Relaxed structures: Sr2Fe2As2N

Superlattices of Sr2Fe2As2N and Sr2Fe2Bi2N were built with (001) interfaces. Each has n planes of As and then n of Bi, and n was varied. Indices refer to the conventional cell of the ordered crystal (C2/m). Each stands free: its atoms and lattice relaxed, so the two kinds of layer share one in-plane lattice. The two pure crystals are given unstrained, in the same structure.

Sr2Fe2As2N (C2/m), relaxed in LDA:
{"group": "C2/m", "cell": {"a": 10.789, "b": 3.848, "c": 6.963, "beta": 124.06}, "sites": [["As", "4i", 0.1893, 0, 0.7425], ["Fe", "4i", 0.1792, 0, 0.0628], ["N", "2a", 0, 0, 0], ["Sr", "4i", 0.0557, 0.5, 0.3029]]}

Sr2Fe2As2N (C2/m), relaxed in r2SCAN:
{"group": "C2/m", "cell": {"a": 11.007, "b": 3.905, "c": 7.122, "beta": 123.36}, "sites": [["As", "4i", 0.1928, 0, 0.7481], ["Fe", "4i", 0.1763, 0, 0.0599], ["N", "2a", 0, 0, 0], ["Sr", "4i", 0.0553, 0.5, 0.3037]]}

Sr2Fe2BiAsN (Cm), 1 + 1 superlattice, not the ground state, relaxed in LDA (doubtful):
{"group": "Cm", "cell": {"a": 11.184, "b": 4.001, "c": 7.226, "beta": 124.71}, "sites": [["As", "2a", 0.3075, 0.5, 0.2505], ["Bi", "2a", 0.1767, 0, 0.7198], ["Fe", "2a", 0.1796, 0, 0.0767], ["Fe", "2a", 0.3356, 0.5, 0.9577], ["N", "2a", 0.0058, 0, 0.0109], ["Sr", "2a", 0.0497, 0.5, 0.2799], ["Sr", "2a", 0.4452, 0, 0.7045]]}

Sr2Fe2BiAsN (Cm), 1 + 1 superlattice, not the ground state, relaxed in r2SCAN (doubtful):
{"group": "Cm", "cell": {"a": 11.419, "b": 4.067, "c": 7.397, "beta": 123.82}, "sites": [["As", "2a", 0.3032, 0.5, 0.243], ["Bi", "2a", 0.1813, 0, 0.7265], ["Fe", "2a", 0.1759, 0, 0.0735], ["Fe", "2a", 0.3385, 0.5, 0.9598], ["N", "2a", 0.006, 0, 0.013], ["Sr", "2a", 0.0491, 0.5, 0.2815], ["Sr", "2a", 0.4461, 0, 0.7028]]}

Sr2Fe2Bi2N (C2/m), spin-polarized, not the ground state, relaxed in LDA (doubtful):
{"group": "C2/m", "cell": {"a": 11.664, "b": 4.152, "c": 7.42, "beta": 125.46}, "sites": [["Bi", "4i", 0.1807, 0, 0.7268], ["Fe", "4i", 0.1638, 0, 0.0597], ["N", "2a", 0, 0, 0], ["Sr", "4i", 0.0474, 0.5, 0.2748]]}
